Relaxed structures from a DFT study of F on Se's site in InSe (R3m)

They can include metastable forms and reference structures, such as a clean host or a free molecule. Learned potentials proposed many of the starting structures, and made any amorphous part.

A periodic cell (FIn24Se23, charge +1), relaxed in DD-RSH-CAM:
48
Lattice="-8.0384 2.3205 -8.4174 -2.0096 -8.1217 -8.4174 -10.048 1.1602 8.4174" pbc="T T T"
In -10.04 -5.797 -14.155
Se -10.046 -3.494 -12.871
Se -6.15 -5.804 -9.737
Se -12.025 -2.392 -9.729
Se -8.097 -2.415 -9.734
F -10.056 -5.789 -8.823
In -16.04 -4.661 -8.525
In -10.051 -1.149 -8.483
In -8.062 -4.65 -8.356
In -12.05 -4.644 -8.359
In -16.065 -4.641 -5.718
In -4.02 -4.641 -5.702
In -14.064 -1.16 -5.71
In -6.027 -1.159 -5.703
In -10.037 -1.136 -5.683
In -8.06 -4.651 -5.548
In -12.038 -4.644 -5.548
Se -16.067 -2.324 -4.459
Se -6.023 1.171 -4.467
Se -14.086 -5.813 -4.411
Se -6.005 -5.81 -4.41
Se -12.048 -2.282 -4.417
Se -8.033 -2.292 -4.413
Se -4.03 -2.33 -4.432
Se -14.032 1.148 -4.424
Se -10.012 1.18 -4.426
Se -10.048 -5.793 -4.285
Se -8.04 -4.646 -1.35
Se -14.066 -1.164 -1.352
Se -2.02 -1.168 -1.355
Se -12.082 -4.613 -1.35
Se -9.993 -1.078 -1.31
Se -6.075 -1.09 -1.306
Se -16.059 2.287 -1.344
Se -11.942 2.312 -1.325
In -14.118 -3.483 -0.094
In -10.051 -3.465 -0.097
In -6.033 -3.483 -0.103
In -16.093 -0.041 -0.092
In -12.069 -0.012 -0.063
In -4.008 -0.005 -0.064
In -8.039 0.01 0.062
In -10.049 -3.496 2.709
In -12.067 -0.01 2.74
In -3.991 0.001 2.735
In -8.032 0.036 2.873
Se -10.056 -1.186 3.995
In -10.04 1.164 8.299

A periodic cell (FIn24Se23, net moment 1 μB), relaxed in DD-RSH-CAM:
48
Lattice="-8.0384 2.3205 -8.4174 -2.0096 -8.1217 -8.4174 -10.048 1.1602 8.4174" pbc="T T T"
In -10.026 -5.804 -14.111
Se -10.02 -3.507 -12.819
Se -6.082 -5.774 -9.709
Se -11.995 -2.389 -9.726
Se -8.024 -2.309 -9.741
F -10.679 -6.238 -9.061
In -8.222 -4.678 -8.498
In -16.044 -4.646 -8.477
In -4.058 -4.648 -8.461
In -10.016 -1.158 -8.481
In -12.031 -4.706 -8.415
In -4.008 -4.659 -5.653
In -16.044 -4.647 -5.675
In -7.958 -4.612 -5.657
In -14.029 -1.161 -5.711
In -10.009 -1.154 -5.677
In -6.019 -1.151 -5.658
In -11.994 -4.663 -5.608
Se -14.041 -5.813 -4.405
Se -9.974 -5.791 -4.364
Se -5.982 -5.825 -4.356
Se -16.027 -2.32 -4.438
Se -12.027 -2.313 -4.429
Se -8.017 -2.286 -4.375
Se -4.009 -2.33 -4.402
Se -14.027 1.138 -4.413
Se -10.008 1.166 -4.413
Se -6.007 1.185 -4.415
Se -12.071 -4.637 -1.312
Se -8.024 -4.64 -1.312
Se -14.066 -1.166 -1.296
Se -10.05 -1.184 -1.302
Se -2.033 -1.153 -1.31
Se -6.056 -1.093 -1.304
Se -16.05 2.325 -1.309
Se -12.015 2.3 -1.301
In -5.992 -3.477 -0.104
In -10.055 -3.509 -0.046
In -16.081 -0.006 -0.046
In -12.059 -0.022 -0.039
In -8.1 -0.048 0.014
In -4.026 0.041 -0.043
In -10.028 -3.499 2.759
In -12.042 -0.017 2.766
In -8.005 0.019 2.817
In -3.988 0.009 2.761
Se -10.024 -1.18 4.019
In -10.047 1.157 8.342

A periodic cell (FIn24Se23, charge -1), relaxed in DD-RSH-CAM:
48
Lattice="-8.0384 2.3205 -8.4174 -2.0096 -8.1217 -8.4174 -10.048 1.1602 8.4174" pbc="T T T"
In -10.037 -5.81 -14.074
Se -10.062 -3.495 -12.793
Se -8.021 -2.162 -9.751
Se -6.267 -5.708 -9.653
Se -12.018 -2.298 -9.73
In -11.474 -4.702 -8.577
In -8.523 -4.534 -8.576
In -15.911 -4.66 -8.469
In -14.024 -1.192 -8.468
In -10.051 -1.077 -8.488
In -4.174 -4.633 -8.442
In -11.999 -4.68 -5.776
In -7.952 -4.602 -5.766
In -16.016 -4.659 -5.667
In -14.03 -1.166 -5.669
In -10.024 -1.154 -5.678
In -4.055 -4.655 -5.632
In -18.081 -1.193 -5.619
In -6.041 -1.153 -5.638
Se -14.003 -5.804 -4.406
Se -9.981 -5.791 -4.408
Se -12.023 -2.351 -4.44
Se -16.037 -2.334 -4.402
Se -8.037 -2.296 -4.372
Se -4.005 -2.314 -4.404
Se -14.047 1.148 -4.392
Se -10.039 1.164 -4.395
Se -5.992 1.187 -4.402
Se -6.023 -5.798 -4.32
Se -8.034 -4.651 -1.273
Se -12.158 -4.646 -1.269
Se -10.103 -1.317 -1.302
Se -6.039 -1.164 -1.285
Se -14.072 -1.138 -1.258
Se -2.06 -1.055 -1.282
Se -16.003 2.383 -1.27
Se -11.811 2.353 -1.23
F -8.485 1.503 -0.945
In -10.107 -3.593 -0.001
In -8.119 -0.257 0.019
In -16.078 0.048 -0.016
In -12.011 0.013 -0.048
In -4.091 0.097 -0.01
In -12.036 0 2.755
In -8.023 0.024 2.806
In -4.008 0.038 2.793
Se -10.036 -1.182 4.031
In -10.039 1.161 8.379
